Relaxed structures: Sr2CaTi3O9

Hydrostatic pressure was applied to Sr2CaTi3O9. The atoms and the lattice relaxed at each pressure.

Sr2CaTi3O9 (P4/mmm), unstable to distortion according to a learned potential, relaxed in PBEsol (VASP):
{"group": "P4/mmm", "cell": {"a": 3.879, "c": 11.634}, "sites": [["Ca", "1a", 0, 0, 0], ["O", "1c", 0.5, 0.5, 0], ["O", "2e", 0, 0.5, 0.5], ["O", "2h", 0.5, 0.5, 0.3322], ["O", "4i", 0, 0.5, 0.1624], ["Sr", "2g", 0, 0, 0.3319], ["Ti", "1d", 0.5, 0.5, 0.5], ["Ti", "2h", 0.5, 0.5, 0.164]]}

Sr2CaTi3O9 (P4/mmm), at 1.5 GPa, relaxed in PBEsol (VASP):
{"group": "P4/mmm", "cell": {"a": 3.869, "c": 11.603}, "sites": [["Ca", "1a", 0, 0, 0], ["O", "1c", 0.5, 0.5, 0], ["O", "2e", 0, 0.5, 0.5], ["O", "2h", 0.5, 0.5, 0.3322], ["O", "4i", 0, 0.5, 0.1624], ["Sr", "2g", 0, 0, 0.3319], ["Ti", "1d", 0.5, 0.5, 0.5], ["Ti", "2h", 0.5, 0.5, 0.1641]]}

Sr2CaTi3O9 (P4/mmm), at 3 GPa, relaxed in PBEsol (VASP):
{"group": "P4/mmm", "cell": {"a": 3.859, "c": 11.574}, "sites": [["Ca", "1a", 0, 0, 0], ["O", "1c", 0.5, 0.5, 0], ["O", "2e", 0, 0.5, 0.5], ["O", "2h", 0.5, 0.5, 0.3322], ["O", "4i", 0, 0.5, 0.1624], ["Sr", "2g", 0, 0, 0.3318], ["Ti", "1d", 0.5, 0.5, 0.5], ["Ti", "2h", 0.5, 0.5, 0.1641]]}

Sr2CaTi3O9 (P4/mmm), at 4.5 GPa, relaxed in PBEsol (VASP):
{"group": "P4/mmm", "cell": {"a": 3.85, "c": 11.545}, "sites": [["Ca", "1a", 0, 0, 0], ["O", "1c", 0.5, 0.5, 0], ["O", "2e", 0, 0.5, 0.5], ["O", "2h", 0.5, 0.5, 0.3322], ["O", "4i", 0, 0.5, 0.1624], ["Sr", "2g", 0, 0, 0.3318], ["Ti", "1d", 0.5, 0.5, 0.5], ["Ti", "2h", 0.5, 0.5, 0.1641]]}

Sr2CaTi3O9 (P4/mmm), at 6 GPa, relaxed in PBEsol (VASP):
{"group": "P4/mmm", "cell": {"a": 3.84, "c": 11.518}, "sites": [["Ca", "1a", 0, 0, 0], ["O", "1c", 0.5, 0.5, 0], ["O", "2e", 0, 0.5, 0.5], ["O", "2h", 0.5, 0.5, 0.3322], ["O", "4i", 0, 0.5, 0.1624], ["Sr", "2g", 0, 0, 0.3318], ["Ti", "1d", 0.5, 0.5, 0.5], ["Ti", "2h", 0.5, 0.5, 0.1641]]}
